Relaxed structures: GeSi2O6

In GeSi2O6, a fraction x of the Ge atoms was replaced by Sn. Every composition used one cell of 18 atoms with 2 of these sites, and the atoms and the lattice relaxed.

SnGeSi4O12 (C2), relaxed in r2SCAN (VASP):
{"group": "C2", "cell": {"a": 14.203, "b": 4.864, "c": 8.989, "beta": 128.64}, "sites": [["Ge", "2a", 0, 0.4666, 0], ["O", "4c", 0.063, 0.2634, 0.9228], ["O", "4c", 0.064, 0.7024, 0.4143], ["O", "4c", 0.1174, 0.6696, 0.1835], ["O", "4c", 0.1232, 0.1873, 0.6993], ["O", "4c", 0.2128, 0.067, 0.4427], ["O", "4c", 0.2142, 0.6102, 0.9301], ["Si", "4c", 0.1697, 0.749, 0.3977], ["Si", "4c", 0.1699, 0.2939, 0.9048], ["Sn", "2b", 0, 0.9479, 0.5]]}
